Computed properties of Mn4Fe3Ni (Fmm2)

This crystal was modelled from MnFe (Pmmn) by replacing 25% of the Fe by Ni in an ordered pattern.

Method
The geometry is from PBEsol (420 eV cutoff) under symmetry constraints. Values from the machine-learned potential MACE-MPA-0 and r2SCAN follow a separate relaxation.

Computing times, on virtual CPUs of a shared AMD EPYC server
Method | k-points | One run
PBEsol | 9×9×9 | 69 s on 1 CPU
r2SCAN | 9×9×9 | 61 s on 1 CPU
MACE-MPA-0 | n/a | under 1 s on 1 CPU
One run is the wall time to compute the 8-atom cell from scratch, at fixed geometry with those k-points, plus any analysis of its bands, orbitals and charges, which differs between methods.

The properties listed below are for a state with no moment on Fe, Mn or Ni. The formation energy's elemental references include antiferromagnetic fcc Mn. The density of states is a broadened average over interpolated bands, and can be 20% or more from the value at the Fermi level itself.

Structure
The crystal is orthorhombic (Fmm2). Its primitive cell in extended XYZ format, in Å:
8
Lattice="-2.4419 3.885 0 -2.4419 -3.885 0 2.4419 0 4.2561" pbc="T T T"
Mn 0 -0.033 0.373
Mn -2.442 0.033 0.373
Mn -1.208 -1.943 3.873
Mn -1.234 1.943 3.873
Ni -2.442 -1.943 1.779
Fe -2.442 1.943 1.799
Fe 1.221 0 2.477
Fe -1.221 0 2.477

Stability
At 0 K, PBEsol finds no imaginary vibration at the zone centre. Its PBEsol energy of mixing from MnFe and MnNi in the Pmmn structure is +12 meV/atom.

Properties
Property | PBEsol | MACE-MPA-0 | r2SCAN
Formation energy (eV/atom) | −0.033 | 0.017 | 0.498
Volume per atom (Å³) | 10.09 | 10.66 | 10.17
Bulk modulus (GPa) | 309 | 193 | 307
Density of states within 0.4 eV of E_F (states/eV per atom) | 1.25 | n/a | 1.19
Shear modulus (GPa) | 171 | 93 | 164
Debye temperature from elasticity (K) | 662 | 495 | 649

It has no band gap in PBEsol, and the states at the Fermi level are mainly Mn d and Fe d. The force field MEAM disagrees on the volume per atom, giving 12.01 Å³.